Cs3NbSe3Te (R3m)

This crystal was derived from Rb3NbSe3Te (R3m) by replacing Rb by Cs.

Method
The geometry is from r2SCAN (our DFT code, 500 eV cutoff) under symmetry constraints. Values from the hybrid HSE06 (VASP) and PBEsol (our DFT code) follow a separate relaxation.

Computing times, on virtual CPUs of a shared AMD EPYC server
Method | k-points | One run
r2SCAN (our DFT code) | 4×4×4 | 76 s on 1 CPU
PBEsol (our DFT code) | 4×4×4 | 34 s on 1 CPU
r2SCAN+D3(BJ) (our DFT code) | 4×4×4 | 46 s on 1 CPU
DD-r2SCANH (VASP) | 3×3×3 | not given
HSE06 (VASP) | 2×2×2 | not given
One run is the wall time to compute the 8-atom cell from scratch, at fixed geometry with those k-points, plus any analysis of its bands, orbitals and charges, which differs between methods. One run of DD-r2SCANH (VASP) leaves out the run for its permittivity. Semilocal runs correct the energies, forces and stresses of HSE06 (VASP) for a coarse k-mesh, and a single run's time leaves them out.

Spin-orbit coupling is left out of the properties listed below, though the crystal holds Te. The HSE06 k-mesh is coarse, which can put its gap about 0.05 eV off.

Structure
The crystal is trigonal (R3m). Its primitive cell in JSON:
{"lattice_angstrom": [[5.8155, 3.3576, 2.9014], [-5.8155, 3.3576, 2.9014], [0.0, -6.7152, 2.9014]], "species": ["Se", "Se", "Se", "Cs", "Cs", "Cs", "Nb", "Te"], "fractional": [[0.6047, 0.9388, 0.6047], [0.6047, 0.6047, 0.9388], [0.9388, 0.6047, 0.6047], [0.1514, 0.7158, 0.1514], [0.1514, 0.1514, 0.7158], [0.7158, 0.1514, 0.1514], [0.6196, 0.6196, 0.6196], [0.3113, 0.3113, 0.3113]]}

Properties
Band gap (eV): r2SCAN gives 2.20, HSE06 gives 2.77, PBEsol gives 1.87
Formation energy (eV/atom): r2SCAN gives −1.285, HSE06 gives −1.199, PBEsol gives −1.037
Volume per atom (Å³): r2SCAN gives 42.49, HSE06 gives 43.16, PBEsol gives 39.77
Mean static permittivity: r2SCAN gives 8.2, PBEsol gives 8.8

In r2SCAN the gap is direct; the valence edge is mainly Se p; the conduction edge is mainly Nb d. The hybrid DD-r2SCANH in the program VASP disagrees on the band gap, giving 3.58 eV.

Stability
At 0 K, r2SCAN finds no imaginary vibration at the zone centre, though the machine-learned potential MACE-MPA-0 finds a vibration that is very soft or unstable.